Relaxed structures: Ge3Si5

In Ge3Si5, every Ge atom was replaced by C or Sn. Each began in the structure of Ge3Si5, and the atoms and the lattice relaxed within its symmetry.

Ge3Si5 (P-4m2), relaxed in PBEsol (VASP):
{"group": "P-4m2", "cell": {"a": 3.899, "c": 11.022}, "sites": [["Ge", "1a", 0, 0, 0], ["Ge", "2f", 0.5, 0.5, 0.2521], ["Si", "1d", 0, 0, 0.5], ["Si", "2g", 0, 0.5, 0.3786], ["Si", "2g", 0, 0.5, 0.8739]]}

Ge3Si5 (P-4m2), relaxed in LDA (GPAW):
{"group": "P-4m2", "cell": {"a": 3.879, "c": 10.966}, "sites": [["Ge", "1a", 0, 0, 0], ["Ge", "2f", 0.5, 0.5, 0.2521], ["Si", "1d", 0, 0, 0.5], ["Si", "2g", 0, 0.5, 0.3788], ["Si", "2g", 0, 0.5, 0.8739]]}

C3Si5 (P-4m2), relaxed in PBEsol (VASP):
{"group": "P-4m2", "cell": {"a": 3.185, "c": 9.573}, "sites": [["C", "1a", 0, 0, 0], ["C", "2f", 0.5, 0.5, 0.2218], ["Si", "1d", 0, 0, 0.5], ["Si", "2g", 0, 0.5, 0.3295], ["Si", "2g", 0, 0.5, 0.8895]]}

C3Si5 (P-4m2), relaxed in LDA (GPAW):
{"group": "P-4m2", "cell": {"a": 3.17, "c": 9.521}, "sites": [["C", "1a", 0, 0, 0], ["C", "2f", 0.5, 0.5, 0.2219], ["Si", "1d", 0, 0, 0.5], ["Si", "2g", 0, 0.5, 0.3297], ["Si", "2g", 0, 0.5, 0.8895]]}

Sn3Si5 (P-4m2), relaxed in LDA (GPAW):
{"group": "P-4m2", "cell": {"a": 4.101, "c": 11.636}, "sites": [["Si", "1d", 0, 0, 0.5], ["Si", "2g", 0, 0.5, 0.3921], ["Si", "2g", 0, 0.5, 0.8696], ["Sn", "1a", 0, 0, 0], ["Sn", "2f", 0.5, 0.5, 0.2606]]}

Sn3Si5 (P-4m2), held on the lattice of Ge3Si5, relaxed in PBEsol (VASP):
{"group": "P-4m2", "cell": {"a": 3.903, "c": 10.998}, "sites": [["Si", "1d", 0, 0, 0.5], ["Si", "2g", 0, 0.5, 0.3952], ["Si", "2g", 0, 0.5, 0.8687], ["Sn", "1a", 0, 0, 0], ["Sn", "2f", 0.5, 0.5, 0.2625]]}

Sn3Si5 (P-4m2), held on the lattice of Ge3Si5, relaxed in LDA (GPAW):
{"group": "P-4m2", "cell": {"a": 3.884, "c": 10.942}, "sites": [["Si", "1d", 0, 0, 0.5], ["Si", "2g", 0, 0.5, 0.3946], ["Si", "2g", 0, 0.5, 0.8688], ["Sn", "1a", 0, 0, 0], ["Sn", "2f", 0.5, 0.5, 0.2622]]}
